Relaxed structures: Ga3Al2As5

Films of Ga3Al2As5 with (100) faces were cut to different thicknesses. Each has the bulk's composition, and bare surfaces. Indices refer to the conventional cell of the ordered crystal (I-4m2). On the cubic axes of the simpler crystal in which Al and Ga aren't told apart, (100) is of the type {110}. The in-plane lattice was held at the bulk's, and all atoms relaxed.

Ga3Al2As5 (I-4m2), relaxed in PBEsol (VASP):
{"group": "I-4m2", "cell": {"a": 4.014, "c": 28.279}, "sites": [["Al", "4e", 0, 0, 0.3002], ["As", "2c", 0, 0.5, 0.25], ["As", "4f", 0, 0.5, 0.0498], ["As", "4f", 0, 0.5, 0.6498], ["Ga", "2b", 0, 0, 0.5], ["Ga", "4e", 0, 0, 0.0997]]}

Ga3Al2As5 (I-4m2), relaxed in HSE06 (VASP):
{"group": "I-4m2", "cell": {"a": 4.016, "c": 28.349}, "sites": [["Al", "4e", 0, 0, 0.3], ["As", "2c", 0, 0.5, 0.25], ["As", "4f", 0, 0.5, 0.05], ["As", "4f", 0, 0.5, 0.6502], ["Ga", "2b", 0, 0, 0.5], ["Ga", "4e", 0, 0, 0.1]]}

The (100) surface of Ga3Al2As5 (I-4m2), 4.0 Å film, relaxed in r2SCAN (VASP):
20
Lattice="4.0143 0 0 0 28.3045 0 0 0 15.0116" pbc="T T F"
As 0 6.926 6.029
As 0 23.637 6.242
As 0 1.244 6.351
As 0 12.401 6.409
As 0 18.375 6.381
Al 2.007 5.985 7.014
Ga 2.007 0.217 7.246
Ga 2.007 17.329 7.259
Al 2.007 22.769 7.303
Ga 2.007 11.412 7.358
Al 0 8.617 7.709
Ga 0 25.564 7.653
Ga 0 3.177 7.752
Ga 0 14.37 7.765
Al 0 20.137 7.998
As 2.007 4.222 8.63
As 2.007 26.554 8.602
As 2.007 15.396 8.661
As 2.007 9.484 8.769
As 2.007 21.078 8.983

The (100) surface of Ga3Al2As5 (I-4m2), 4.0 Å film, relaxed in PBEsol (VASP):
20
Lattice="4.0145 0 0 0 28.2824 0 0 0 15.0116" pbc="T T F"
As 0 6.924 5.957
As 0 23.538 6.2
As 0 18.425 6.335
As 0 1.268 6.423
As 0 12.328 6.447
Al 2.007 6.035 7.026
Ga 2.007 17.378 7.224
Ga 2.007 0.223 7.299
Al 2.007 22.729 7.334
Ga 2.007 11.353 7.42
Ga 0 25.494 7.592
Al 0 8.588 7.678
Ga 0 14.364 7.713
Ga 0 3.237 7.787
Al 0 20.176 7.985
As 2.007 15.409 8.588
As 2.007 26.469 8.564
As 2.007 4.284 8.676
As 2.007 9.397 8.812
As 2.007 21.065 9.054

The (100) surface of Ga3Al2As5 (I-4m2), 4.0 Å film, relaxed in HSE06 (VASP):
20
Lattice="4.0157 0 0 0 28.3498 0 0 0 15.0116" pbc="T T F"
As 0 6.932 6.042
As 0 23.69 6.245
As 0 1.241 6.326
As 0 12.438 6.392
As 0 18.386 6.377
Al 2.008 5.988 7.034
Ga 2.008 0.216 7.233
Ga 2.008 11.439 7.341
Ga 2.008 17.347 7.272
Al 2.008 22.811 7.301
Ga 0 3.172 7.739
Al 0 8.636 7.71
Ga 0 25.614 7.671
Ga 0 14.391 7.778
Al 0 20.163 7.978
As 2.008 4.211 8.635
As 2.008 26.613 8.62
As 2.008 15.416 8.686
As 2.008 9.515 8.766
As 2.008 21.107 8.969

The (100) surface of Ga3Al2As5 (I-4m2), 6.0 Å film, relaxed in r2SCAN (VASP):
30
Lattice="4.0143 0 0 0 28.3045 0 0 0 17.0232" pbc="T T F"
As 0 1.431 6.275
As 0 7.074 6.291
As 0 12.752 6.276
As 0 18.431 6.294
As 0 24.079 6.267
Ga 2.007 0.201 6.871
Al 2.007 5.869 6.884
Ga 2.007 11.521 6.874
Ga 2.007 17.21 6.897
Al 2.007 22.868 6.863
Ga 0 2.564 8.512
As 2.007 4.034 8.512
Al 0 8.234 8.512
As 2.007 9.692 8.512
Ga 0 13.889 8.512
As 2.007 15.358 8.512
Al 0 19.595 8.512
As 2.007 21.053 8.512
Ga 0 25.213 8.512
As 2.007 26.682 8.512
Al 2.007 5.869 10.139
Ga 2.007 11.521 10.149
Ga 2.007 17.21 10.126
Ga 2.007 0.201 10.152
Al 2.007 22.868 10.16
As 0 1.431 10.748
As 0 7.074 10.733
As 0 12.752 10.747
As 0 18.431 10.729
As 0 24.079 10.756

The (100) surface of Ga3Al2As5 (I-4m2), 6.0 Å film, relaxed in PBEsol (VASP):
30
Lattice="4.0145 0 0 0 28.2824 0 0 0 17.0232" pbc="T T F"
As 0 1.439 6.267
As 0 7.087 6.272
As 0 12.754 6.268
As 0 18.413 6.279
As 0 24.08 6.258
Ga 2.007 0.207 6.885
Al 2.007 5.877 6.907
Ga 2.007 11.523 6.889
Ga 2.007 17.195 6.913
Al 2.007 22.86 6.887
Ga 0 2.539 8.512
As 2.007 4.012 8.512
Al 0 8.209 8.512
As 2.007 9.679 8.512
Ga 0 13.857 8.512
As 2.007 15.33 8.512
Al 0 19.544 8.512
As 2.007 21.014 8.512
Ga 0 25.176 8.512
As 2.007 26.651 8.512
Ga 2.007 0.207 10.138
Al 2.007 5.877 10.116
Ga 2.007 11.523 10.134
Ga 2.007 17.195 10.11
Al 2.007 22.86 10.137
As 0 18.413 10.745
As 0 1.439 10.756
As 0 7.087 10.751
As 0 12.754 10.756
As 0 24.08 10.765

The (100) surface of Ga3Al2As5 (I-4m2), 8.0 Å film, relaxed in r2SCAN (VASP):
40
Lattice="4.0143 0 0 0 28.3045 0 0 0 19.0348" pbc="T T F"
As 0 1.439 6.281
As 0 7.075 6.26
As 0 12.757 6.25
As 0 18.432 6.27
As 0 24.082 6.265
Ga 2.007 0.262 6.984
Al 2.007 5.934 6.979
Ga 2.007 11.584 6.962
Ga 2.007 17.266 6.979
Al 2.007 22.93 6.98
Ga 0 2.678 8.416
Al 0 8.332 8.372
Ga 0 13.997 8.384
Al 0 19.673 8.396
Ga 0 25.314 8.404
As 2.007 9.755 8.547
As 2.007 15.425 8.549
As 2.007 4.112 8.571
As 2.007 21.101 8.568
As 2.007 26.744 8.576
As 0 1.273 10.486
As 0 6.949 10.467
As 0 12.592 10.458
As 0 18.264 10.464
As 0 23.907 10.488
Al 2.007 5.521 10.639
Ga 2.007 11.162 10.631
Ga 2.007 16.831 10.619
Al 2.007 22.485 10.662
Ga 2.007 28.149 10.651
Ga 0 3.114 12.056
Al 0 8.777 12.055
Ga 0 14.415 12.05
Al 0 20.086 12.055
Ga 0 25.736 12.073
As 2.007 4.279 12.765
As 2.007 9.93 12.77
As 2.007 15.592 12.753
As 2.007 21.227 12.774
As 2.007 26.909 12.785

The (100) surface of Ga3Al2As5 (I-4m2), 8.0 Å film, relaxed in PBEsol (VASP):
40
Lattice="4.0145 0 0 0 28.2824 0 0 0 19.0348" pbc="T T F"
As 0 7.084 6.235
As 0 12.751 6.245
As 0 1.437 6.271
As 0 18.412 6.254
As 0 24.079 6.258
Ga 2.007 0.268 7.005
Al 2.007 5.952 7.014
Ga 2.007 11.585 6.986
Ga 2.007 17.258 7.002
Al 2.007 22.93 7.021
Ga 0 2.664 8.409
Al 0 8.316 8.365
Ga 0 13.981 8.382
Al 0 19.638 8.393
Ga 0 25.294 8.403
As 2.007 4.093 8.576
As 2.007 9.744 8.559
As 2.007 15.406 8.56
As 2.007 21.069 8.583
As 2.007 26.72 8.588
As 0 12.578 10.447
As 0 1.265 10.475
As 0 6.928 10.452
As 0 18.234 10.459
As 0 23.885 10.476
Al 2.007 5.497 10.642
Ga 2.007 11.153 10.631
Ga 2.007 16.806 10.626
Al 2.007 22.458 10.67
Ga 2.007 28.122 10.653
Ga 0 3.117 12.033
Al 0 8.789 12.014
Ga 0 14.409 12.03
Al 0 20.094 12.021
Ga 0 25.726 12.049
As 2.007 4.271 12.781
As 2.007 9.938 12.777
As 2.007 15.579 12.764
As 2.007 21.225 12.8
As 2.007 26.892 12.79

The (100) surface of Ga3Al2As5 (I-4m2), 8.0 Å film, relaxed in HSE06 (VASP):
40
Lattice="4.0157 0 0 0 28.3498 0 0 0 19.0348" pbc="T T F"
As 0 12.769 6.243
As 0 1.436 6.277
As 0 7.09 6.259
As 0 18.462 6.267
As 0 24.118 6.267
Ga 2.007 0.259 6.99
Al 2.007 5.952 6.995
Ga 2.007 11.595 6.963
Ga 2.007 17.295 6.984
Al 2.007 22.968 6.996
Ga 0 2.685 8.408
Al 0 8.345 8.372
Ga 0 14.023 8.371
Al 0 19.704 8.392
Ga 0 25.361 8.402
As 2.007 4.119 8.577
As 2.007 9.769 8.554
As 2.007 15.451 8.553
As 2.007 21.132 8.575
As 2.007 26.789 8.588
As 0 12.614 10.447
As 0 1.276 10.482
As 0 6.957 10.459
As 0 18.294 10.458
As 0 23.944 10.481
Al 2.007 5.529 10.643
Ga 2.007 11.186 10.632
Ga 2.007 16.86 10.627
Al 2.007 22.52 10.663
Ga 2.007 28.198 10.663
Al 0 8.793 12.039
Ga 0 14.434 12.044
Al 0 20.127 12.04
Ga 0 3.12 12.051
Ga 0 25.77 12.072
As 2.007 4.287 12.768
As 2.007 9.943 12.768
As 2.007 15.61 12.758
As 2.007 21.265 12.775
As 2.007 26.943 12.792
